Crystal record: MgCd2ZnS4 (Cm)

The starting structure is that of CdZnS2 (P3m1), with 1/2 of the Zn replaced by Mg in one ordered arrangement.

We optimised the atoms and lattice with plane-wave PBEsol in VASP, keeping the symmetry. We then ran the hybrid HSE06@PBE (GPAW) on the result. For comparison we relaxed it with the machine-learned potential PET-OMAD-S+D3(BJ).

Computing times, on virtual CPUs of a shared server
Method | k-points | One run
PBEsol (VASP) | 7×4×7 | not given
HSE06@PBE (GPAW) | 4×3×4 | 12 min on 2 CPUs
PET-OMAD-S+D3(BJ) | n/a | under 1 s on 1 CPU
One run is the wall time to compute the 8-atom cell from scratch, at fixed geometry with those k-points, plus any analysis of its bands, orbitals and charges, which differs between methods.

The formation energy's elemental references include the S8 molecule.

data_MgCd2ZnS4
_symmetry_space_group_name_H-M 'Cm'
_symmetry_Int_Tables_number 8
_cell_length_a 14.832
_cell_length_b 4.002
_cell_length_c 6.949
_cell_angle_alpha 90
_cell_angle_beta 117.91
_cell_angle_gamma 90
loop_
_atom_site_label
_atom_site_fract_x
_atom_site_fract_y
_atom_site_fract_z
Mg1 0.4977 0 0.4953
S1 0.4482 0 0.7916
S2 0.1781 0 0.1815
S3 0.941 0 0.2638
S4 0.6827 0 0.6795
Zn1 0.9998 0 0.0029
Cd1 0.2561 0 0.5899
Cd2 0.7485 0 0.0807

Band gap (eV): PBEsol gives 1.62, HSE06@PBE gives 2.71
Formation energy (eV/atom): PBEsol gives −0.849, PET-OMAD-S+D3(BJ) gives −0.907
Volume per atom (Å³): PBEsol gives 22.78, PET-OMAD-S+D3(BJ) gives 22.09
Bulk modulus (GPa): PBEsol gives 63, PET-OMAD-S+D3(BJ) gives 66
Harmonic-mean electron mass (m_e): PBEsol gives 0.169
Harmonic-mean hole mass (m_e): PBEsol gives 0.46

In PBEsol the gap is direct; the valence edge is mainly S p; the conduction edge is mainly S s and Cd s.

At 0 K, PBEsol finds no imaginary vibration at the zone centre.